Relaxed structures: Ru2PtGa3

In Ru2PtGa3, one Ru atom in 8 was replaced by Mn or Co. All runs used one cell of 24 atoms, in which the atoms and the lattice relaxed.

Ru2PtGa3 (P4/mmm), relaxed in r2SCAN+rVV10:
{"group": "P4/mmm", "cell": {"a": 3.036, "c": 8.925}, "sites": [["Ga", "1d", 0.5, 0.5, 0.5], ["Ga", "2h", 0.5, 0.5, 0.1801], ["Pt", "1a", 0, 0, 0], ["Ru", "2g", 0, 0, 0.3328]]}

Ru2PtGa3 (P4/mmm), relaxed in HSE06:
{"group": "P4/mmm", "cell": {"a": 3.04, "c": 8.95}, "sites": [["Ga", "1d", 0.5, 0.5, 0.5], ["Ga", "2h", 0.5, 0.5, 0.1821], ["Pt", "1a", 0, 0, 0], ["Ru", "2g", 0, 0, 0.3325]]}

Ru2PtGa3 (P4/mmm), relaxed in HSE12s:
{"group": "P4/mmm", "cell": {"a": 3.033, "c": 8.926}, "sites": [["Ga", "1d", 0.5, 0.5, 0.5], ["Ga", "2h", 0.5, 0.5, 0.1825], ["Pt", "1a", 0, 0, 0], ["Ru", "2g", 0, 0, 0.3326]]}

Mn substituting for Ru in Ru2PtGa3 (P4/mmm), 1 in 8, spin-polarized, relaxed in r2SCAN:
{"group": "I4mm", "cell": {"a": 6.122, "c": 17.851}, "sites": [["Ga", "8c", 0.2403, 0.2403, 0.7519], ["Ga", "8c", 0.2447, 0.2447, 0.5876], ["Ga", "8c", 0.2477, 0.2477, 0.4103], ["Mn", "2a", 0, 0, 0.1709], ["Pt", "2a", 0, 0, 0.0092], ["Pt", "2a", 0, 0, 0.4958], ["Pt", "4b", 0, 0.5, 0.4991], ["Ru", "2a", 0, 0, 0.3229], ["Ru", "2a", 0, 0, 0.6663], ["Ru", "2a", 0, 0, 0.8392], ["Ru", "4b", 0, 0.5, 0.1651], ["Ru", "4b", 0, 0.5, 0.3342]]}

Mn substituting for Ru in Ru2PtGa3 (P4/mmm), 1 in 8, spin-polarized, relaxed in PBEsol:
{"group": "I4mm", "cell": {"a": 6.093, "c": 17.776}, "sites": [["Ga", "8c", 0.2422, 0.2422, 0.751], ["Ga", "8c", 0.2476, 0.2476, 0.5883], ["Ga", "8c", 0.248, 0.248, 0.4105], ["Mn", "2a", 0, 0, 0.1715], ["Pt", "2a", 0, 0, 0.0067], ["Pt", "2a", 0, 0, 0.4968], ["Pt", "4b", 0, 0.5, 0.4995], ["Ru", "2a", 0, 0, 0.3235], ["Ru", "2a", 0, 0, 0.6658], ["Ru", "2a", 0, 0, 0.8377], ["Ru", "4b", 0, 0.5, 0.1656], ["Ru", "4b", 0, 0.5, 0.3342]]}

Mn substituting for Ru in Ru2PtGa3 (P4/mmm), 1 in 8, spin-polarized, relaxed in r2SCAN+rVV10:
{"group": "I4mm", "cell": {"a": 6.101, "c": 17.787}, "sites": [["Ga", "8c", 0.2406, 0.2406, 0.7518], ["Ga", "8c", 0.2451, 0.2451, 0.5875], ["Ga", "8c", 0.2478, 0.2478, 0.4104], ["Mn", "2a", 0, 0, 0.1708], ["Pt", "2a", 0, 0, 0.0086], ["Pt", "2a", 0, 0, 0.4961], ["Pt", "4b", 0, 0.5, 0.4991], ["Ru", "2a", 0, 0, 0.3232], ["Ru", "2a", 0, 0, 0.6663], ["Ru", "2a", 0, 0, 0.839], ["Ru", "4b", 0, 0.5, 0.1652], ["Ru", "4b", 0, 0.5, 0.3342]]}

Co substituting for Ru in Ru2PtGa3 (P4/mmm), 1 in 8, relaxed in r2SCAN:
{"group": "I4mm", "cell": {"a": 6.073, "c": 17.843}, "sites": [["Co", "2a", 0, 0, 0.1664], ["Ga", "8c", 0.248, 0.248, 0.0905], ["Ga", "8c", 0.2491, 0.2491, 0.41], ["Ga", "8c", 0.2495, 0.2495, 0.2497], ["Pt", "2a", 0, 0, 0.0037], ["Pt", "2a", 0, 0, 0.4989], ["Pt", "4b", 0, 0.5, 0.0001], ["Ru", "2a", 0, 0, 0.3298], ["Ru", "2a", 0, 0, 0.6664], ["Ru", "2a", 0, 0, 0.8351], ["Ru", "4b", 0, 0.5, 0.1662], ["Ru", "4b", 0, 0.5, 0.3332]]}

Co substituting for Ru in Ru2PtGa3 (P4/mmm), 1 in 8, relaxed in PBEsol:
{"group": "I4mm", "cell": {"a": 6.053, "c": 17.812}, "sites": [["Co", "2a", 0, 0, 0.1663], ["Ga", "8c", 0.2478, 0.2478, 0.0903], ["Ga", "8c", 0.249, 0.249, 0.2496], ["Ga", "8c", 0.2493, 0.2493, 0.4103], ["Pt", "2a", 0, 0, 0.0028], ["Pt", "2a", 0, 0, 0.4993], ["Pt", "4b", 0, 0.5, 0.0003], ["Ru", "2a", 0, 0, 0.3305], ["Ru", "2a", 0, 0, 0.6665], ["Ru", "2a", 0, 0, 0.8344], ["Ru", "4b", 0, 0.5, 0.1664], ["Ru", "4b", 0, 0.5, 0.3331]]}

Co substituting for Ru in Ru2PtGa3 (P4/mmm), 1 in 8, relaxed in r2SCAN+rVV10:
{"group": "I4mm", "cell": {"a": 6.053, "c": 17.787}, "sites": [["Co", "2a", 0, 0, 0.1664], ["Ga", "8c", 0.2479, 0.2479, 0.0904], ["Ga", "8c", 0.2492, 0.2492, 0.4101], ["Ga", "8c", 0.2493, 0.2493, 0.2497], ["Pt", "2a", 0, 0, 0.0035], ["Pt", "2a", 0, 0, 0.4991], ["Pt", "4b", 0, 0.5, 0.0002], ["Ru", "2a", 0, 0, 0.3301], ["Ru", "2a", 0, 0, 0.6664], ["Ru", "2a", 0, 0, 0.8349], ["Ru", "4b", 0, 0.5, 0.1662], ["Ru", "4b", 0, 0.5, 0.3332]]}

Co substituting for Ru in Ru2PtGa3 (P4/mmm), 1 in 8, relaxed in HSE06:
{"group": "I4mm", "cell": {"a": 6.064, "c": 17.832}, "sites": [["Co", "2a", 0, 0, 0.1663], ["Ga", "8c", 0.2488, 0.2488, 0.0911], ["Ga", "8c", 0.2489, 0.2489, 0.4091], ["Ga", "8c", 0.2497, 0.2497, 0.75], ["Pt", "2a", 0, 0, 0.0044], ["Pt", "2a", 0, 0, 0.4987], ["Pt", "4b", 0, 0.5, 0.5], ["Ru", "2a", 0, 0, 0.3297], ["Ru", "2a", 0, 0, 0.6663], ["Ru", "2a", 0, 0, 0.8356], ["Ru", "4b", 0, 0.5, 0.1659], ["Ru", "4b", 0, 0.5, 0.3333]]}

Co substituting for Ru in Ru2PtGa3 (P4/mmm), 1 in 8, relaxed in HSE12s:
{"group": "I4mm", "cell": {"a": 6.052, "c": 17.78}, "sites": [["Co", "2a", 0, 0, 0.1665], ["Ga", "8c", 0.249, 0.249, 0.4089], ["Ga", "8c", 0.2491, 0.2491, 0.7501], ["Ga", "8c", 0.2495, 0.2495, 0.0911], ["Pt", "2a", 0, 0, 0.0051], ["Pt", "2a", 0, 0, 0.4985], ["Pt", "4b", 0, 0.5, 0.4998], ["Ru", "2a", 0, 0, 0.3294], ["Ru", "2a", 0, 0, 0.6663], ["Ru", "2a", 0, 0, 0.8358], ["Ru", "4b", 0, 0.5, 0.1658], ["Ru", "4b", 0, 0.5, 0.3333]]}
